Relaxed structures: CsBiN

Films of CsBiN were cut with (010) or (110) faces. Each has the bulk's composition, and bare surfaces. Indices refer to the conventional cell of the ordered crystal (C2/m). The in-plane lattice was held at the bulk's, and all atoms relaxed.

CsBiN (C2/m), relaxed in r2SCAN+SOC:
{"group": "C2/m", "cell": {"a": 9.559, "b": 5.551, "c": 8.943, "beta": 107.62}, "sites": [["Bi", "4i", 0.1701, 0.5, 0.0145], ["Cs", "4i", 0.0847, 0, 0.2925], ["N", "4i", 0.0611, 0.5, 0.5285]]}

The (010) surface of CsBiN (C2/m), 8.1 Å film, relaxed in r2SCAN:
18
Lattice="9.1383 0.0149 0 -2.7704 9.055 0 0 0 18.401" pbc="T T F"
N 4.662 0.553 6.304
N 1.705 8.516 6.304
Cs 5.554 3.748 6.541
Cs 0.814 5.322 6.541
Bi -0.032 1.498 6.586
Bi 6.4 7.572 6.586
Cs 2.587 0.734 9.2
Bi 8.111 2.754 9.2
N 3.253 3.977 9.2
N 3.115 5.093 9.2
Bi -1.743 6.316 9.2
Cs 3.781 8.335 9.2
Bi -0.032 1.498 11.815
Bi 6.4 7.572 11.815
Cs 5.554 3.748 11.86
Cs 0.814 5.322 11.86
N 4.662 0.553 12.097
N 1.705 8.516 12.097

The (010) surface of CsBiN (C2/m), 8.1 Å film, relaxed in PBEsol:
18
Lattice="9.0405 -0.0009 0 -2.7562 8.9135 0 0 0 18.401" pbc="T T F"
N 4.647 0.545 6.546
N 1.637 8.367 6.546
Bi -0.236 1.469 6.612
Cs 5.393 3.655 6.581
Cs 0.892 5.258 6.581
Bi 6.52 7.443 6.612
Cs 2.453 0.74 9.2
Bi 8.034 2.8 9.2
N 3.131 3.888 9.2
N 3.153 5.025 9.2
Bi -1.75 6.113 9.2
Cs 3.831 8.172 9.2
Bi -0.236 1.469 11.789
Cs 5.393 3.655 11.82
Cs 0.892 5.258 11.82
Bi 6.52 7.443 11.789
N 4.647 0.545 11.855
N 1.637 8.367 11.855

The (010) surface of CsBiN (C2/m), 8.1 Å film, relaxed in r2SCAN+SOC:
18
Lattice="8.9406 -0.0876 0 -2.8122 9.1401 0 0 0 18.401" pbc="T T F"
N 4.575 0.502 6.437
N 1.553 8.551 6.437
Bi -0.201 1.509 6.534
Cs 5.278 3.69 6.531
Cs 0.851 5.362 6.531
Bi 6.329 7.544 6.534
Cs 2.439 0.736 9.2
Bi 7.905 2.775 9.2
N 3.041 3.962 9.2
N 3.087 5.091 9.2
Bi -1.777 6.278 9.2
Cs 3.689 8.317 9.2
Bi -0.201 1.509 11.867
Cs 5.278 3.69 11.87
Cs 0.851 5.362 11.87
Bi 6.329 7.544 11.867
N 4.575 0.502 11.964
N 1.553 8.551 11.964

The (110) surface of CsBiN (C2/m), 9.2 Å film, relaxed in r2SCAN:
12
Lattice="9.1383 0.0127 0 -1.3852 5.2944 0 0 0 21.452" pbc="T T F"
Cs 5.429 4.67 6.467
Bi -0.587 2.654 7.68
N 4.873 1.98 8.222
N 4.631 1.019 8.736
Bi 0.377 0.109 9.125
Cs 2.331 3.471 10.17
Cs 6.815 2.233 11.282
Bi 1.016 0.288 12.327
N 4.516 4.686 12.716
N 4.273 3.724 13.23
Bi 0.595 3.037 13.772
Cs 3.717 1.034 14.984

The (110) surface of CsBiN (C2/m), 9.2 Å film, relaxed in PBEsol:
12
Lattice="9.0405 -0.0008 0 -1.3781 5.2107 0 0 0 21.452" pbc="T T F"
Cs 5.294 4.571 6.595
Bi -0.673 2.604 7.738
N 4.909 1.989 8.324
N 4.625 1.013 8.815
Bi 0.338 0.107 9.161
Cs 2.293 3.428 10.114
Cs 6.747 2.17 11.338
Bi 1.039 0.282 12.291
N 4.415 4.585 12.637
N 4.131 3.609 13.128
Bi 0.673 2.995 13.714
Cs 3.746 1.027 14.857

The (110) surface of CsBiN (C2/m), 9.2 Å film, relaxed in r2SCAN+SOC:
12
Lattice="8.9406 -0.0749 0 -1.4061 5.3467 0 0 0 21.452" pbc="T T F"
Cs 5.148 4.643 6.512
Bi -0.562 2.702 7.624
N 4.676 1.939 8.224
N 4.453 0.978 8.755
Bi 0.372 0.114 9.093
Cs 2.253 3.485 10.22
Cs 6.641 2.174 11.232
Bi 0.987 0.272 12.359
N 4.441 4.68 12.697
N 4.218 3.719 13.228
Bi 0.515 3.031 13.828
Cs 3.746 1.015 14.94
